Cu2SiSeS2 (Cc)

Cu2SiSeS2 was derived from Cu2GeSe3 (Cc) by replacing 66.7% of the Se by S in an ordered pattern, then replacing Ge by Si.

Method
PBEsol: plane-wave DFT, gave the structure
HSE06: hybrid DFT, relaxed for itself
PET-OMAD-S: machine-learned potential, relaxed for itself

Computing times, on virtual CPUs of a shared AMD EPYC server
Method | k-points | One run
PBEsol | 6×6×5 | 2.1 min on 1 CPU
r2SCAN | 6×6×5 | 1.8 min on 1 CPU
HSE06 | 6×6×5 | 90 s on 8 CPUs
PET-OMAD-S | n/a | under 1 s on 1 CPU
One run is the wall time to compute the 12-atom cell from scratch, at fixed geometry with those k-points, plus any analysis of its bands, orbitals and charges, which differs between methods.

The formation energy's elemental references include the S8 molecule.

Structure
data_Cu2SiSeS2
_symmetry_space_group_name_H-M 'Cc'
_symmetry_Int_Tables_number 9
_cell_length_a 6.399
_cell_length_b 11.2
_cell_length_c 6.35
_cell_angle_alpha 90
_cell_angle_beta 108.32
_cell_angle_gamma 90
loop_
_atom_site_label
_atom_site_fract_x
_atom_site_fract_y
_atom_site_fract_z
Cu1 0.4822 0.4039 0.4839
Cu2 0.4868 0.2335 0.0055
Si1 0.4811 0.0844 0.4779
S1 0.1112 0.4232 0.3533
S2 0.1163 0.7385 0.3767
Se1 0.1114 0.0869 0.3783

Properties
Band gap (eV): PBEsol gives 0.78, HSE06 gives 2.05
Formation energy (eV/atom): PBEsol gives −0.414, HSE06 gives −0.517, PET-OMAD-S gives −0.414
Volume per atom (Å³): PBEsol gives 18.00, HSE06 gives 18.76, PET-OMAD-S gives 17.97
Bulk modulus (GPa): PBEsol gives 87, PET-OMAD-S gives 84
Harmonic-mean electron mass (m_e): PBEsol gives 0.160, HSE06 gives 0.237
Harmonic-mean hole mass (m_e): PBEsol gives 0.38, HSE06 gives 0.60

In PBEsol the gap is direct; the valence edge is mainly Cu d and Se p.

Stability
At 0 K, PBEsol finds no imaginary vibration at the zone centre.